InAlSe2 (C2/m)

This crystal was modelled from InAlS2 (C2/m) by replacing S by Se.

How was it computed?
Our DFT code relaxed the cell in r2SCAN, with our DFT code's soft PAW datasets, plane waves to 500 eV, Gaussian smearing of 0.1 eV. A copy was also relaxed with PBEsol (our DFT code) and the machine-learned potential PET-OMAD-S.

Computing times, on virtual CPUs of a shared Intel Xeon server
Method | k-points | One run
r2SCAN (our DFT code) | 7×7×5 | 2.2 min on 1 CPU
PBEsol (our DFT code) | 7×7×5 | 2 min on 1 CPU
TPSS (VASP) | 7×7×5 | not given
HSE06 (our DFT code) | 7×7×5 | 2.5 min on 8 CPUs
PET-OMAD-S | n/a | under 1 s on 1 CPU
One run is the wall time to compute the 8-atom cell from scratch, at fixed geometry with those k-points, plus any analysis of its bands, orbitals and charges, which differs between methods.

A machine-learned potential finds that this structure, once disturbed, distorts and gains at least 16 meV per atom.

What does the calculation predict?
Formation energy (eV/atom): r2SCAN gives −0.781, PBEsol gives −0.600, PET-OMAD-S gives −0.596
Volume per atom (Å³): r2SCAN gives 29.35, PBEsol gives 28.22, PET-OMAD-S gives 28.26
Bulk modulus (GPa): PBEsol gives 23, PET-OMAD-S gives 22
Shear modulus (GPa): PBEsol gives 13, PET-OMAD-S gives 13
Debye temperature from elasticity (K): PBEsol gives 183, PET-OMAD-S gives 184

It has no band gap in r2SCAN. It has none in HSE06 either.

What is known of its stability?
At 0 K, r2SCAN finds no imaginary vibration at the zone centre.

Where are the atoms?
The crystal is monoclinic (C2/m). Its primitive cell in POSCAR format:
InAlSe2
1.0
5.5754 -3.0015 0.0087
5.5754 3.0015 0.0087
-0.3864 0 7.0142
Al Se In
2 4 2
Direct
0.7472 0.2528 0
0.2528 0.7472 0
0.0097 0.0097 0.7375
0.9903 0.9903 0.2625
0.3341 0.3341 0.9594
0.6659 0.6659 0.0406
0.2341 0.2341 0.5596
0.7659 0.7659 0.4404